Relaxed structures: MgZnO2

Films of MgZnO2 with (110) faces were cut to different thicknesses. Each has the bulk's composition, and bare surfaces. Indices refer to the conventional cell of the ordered crystal (P4/mmm). On the cubic axes of the simpler crystal in which Mg and Zn aren't told apart, (110) is of the type {100}. The in-plane lattice was held at the bulk's, and all atoms relaxed.

The (110) surface of MgZnO2 (P4/mmm), 4.3 Å film, relaxed in PBE (VASP):
8
Lattice="4.29 0 0 0 4.2996 0 0 0 15.1498" pbc="T T F"
O 2.145 2.15 6.433
O 0 0 6.508
Zn 2.145 0 6.55
Mg 0 2.15 6.536
Mg 0 0 8.614
O 0 2.15 8.642
Zn 2.145 2.15 8.6
O 2.145 0 8.717

The (110) surface of MgZnO2 (P4/mmm), 6.4 Å film, relaxed in PBE (VASP):
12
Lattice="4.29 0 0 0 4.2996 0 0 0 17.2996" pbc="T T F"
O 2.145 2.15 6.445
O 0 0 6.517
Zn 2.145 0 6.505
Mg 0 2.15 6.55
Mg 0 0 8.65
O 2.145 0 8.65
O 0 2.15 8.65
Zn 2.145 2.15 8.65
Mg 0 2.15 10.749
O 0 0 10.782
Zn 2.145 0 10.795
O 2.145 2.15 10.855

The (110) surface of MgZnO2 (P4/mmm), 8.6 Å film, relaxed in PBE (VASP):
16
Lattice="4.29 0 0 0 4.2996 0 0 0 19.4494" pbc="T T F"
O 2.145 2.15 6.436
O 0 0 6.523
Zn 2.145 0 6.509
Mg 0 2.15 6.553
Zn 2.145 2.15 8.62
Mg 0 0 8.659
O 2.145 0 8.657
O 0 2.15 8.658
O 0 0 10.791
Zn 2.145 0 10.83
Mg 0 2.15 10.79
O 2.145 2.15 10.792
Mg 0 0 12.896
O 0 2.15 12.927
Zn 2.145 2.15 12.94
O 2.145 0 13.013

The (110) surface of MgZnO2 (P4/mmm), 10.7 Å film, relaxed in PBE (VASP):
20
Lattice="4.29 0 0 0 4.2996 0 0 0 21.5991" pbc="T T F"
O 2.145 2.15 6.436
O 0 0 6.521
Zn 2.145 0 6.503
Mg 0 2.15 6.554
O 2.145 0 8.649
Zn 2.145 2.15 8.622
Mg 0 0 8.66
O 0 2.15 8.66
O 0 0 10.8
Zn 2.145 0 10.8
Mg 0 2.15 10.8
O 2.145 2.15 10.8
Mg 0 0 12.94
O 2.145 0 12.95
O 0 2.15 12.939
Zn 2.145 2.15 12.977
Mg 0 2.15 15.045
O 0 0 15.078
Zn 2.145 0 15.096
O 2.145 2.15 15.163
